Orthorhombic Ga4AlPSb4 from first principles

The starting structure is that of GaSb (F-43m), with 1/5 of the Ga replaced by Al and 1/5 of the Sb replaced by P in one ordered arrangement.

How was it computed?
Our DFT code relaxed the cell in r2SCAN, with our DFT code's soft PAW datasets, plane waves to 500 eV, Gaussian smearing of 0.02 eV. That geometry also served for the hybrid HSE06 (our DFT code). A copy was also relaxed with PBEsol (our DFT code).

Computing times, on virtual CPUs of a shared Intel Xeon server
Method | k-points | One run
r2SCAN (our DFT code) | 6×6×6 | 3.3 min on 1 CPU
r2SCAN (VASP) | 6×6×6 | not given
PBEsol (our DFT code) | 6×6×6 | 2.3 min on 1 CPU
r2SCAN+SOC (our DFT code) | 6×6×6 | 5.2 min on 2 CPUs
HSE06 (our DFT code) | 3×3×3 | 72 s on 2 CPUs
One run is the wall time to compute the 10-atom cell from scratch, at fixed geometry with those k-points, plus any analysis of its bands, orbitals and charges, which differs between methods.

Spin-orbit coupling is left out of the properties listed below, though the crystal holds Sb. The formation energy's elemental references include orthorhombic P.

Where are the atoms?
The crystal is orthorhombic (Imm2). Its primitive cell in extended XYZ format, in Å:
10
Lattice="-4.2475 0 0 0 4.2546 0 -2.1238 -2.1273 -14.9566" pbc="T T T"
Al -2.124 2.127 -9.224
P -4.248 2.127 -10.459
Ga -2.124 2.127 -14.835
Ga -2.124 2.127 -2.99
Ga -4.248 0 -6.1
Ga -4.248 0 -11.732
Sb -2.124 0 -1.435
Sb -4.248 2.127 -4.546
Sb -2.124 0 -7.653
Sb -2.124 0 -13.287

What does the calculation predict?
Method | Band gap (eV) | Formation energy (eV/atom) | Volume per atom (Å³) | Bulk modulus (GPa)
r2SCAN | 0.49 | −0.270 | 27.03 | n/a
HSE06 | 0.87 | n/a | n/a | n/a
PBEsol | 0.11 | −0.153 | 26.76 | 57

In r2SCAN the gap is direct; the valence edge is mainly Sb p.

What is known of its stability?
At 0 K, PBEsol finds no imaginary vibration at the zone centre.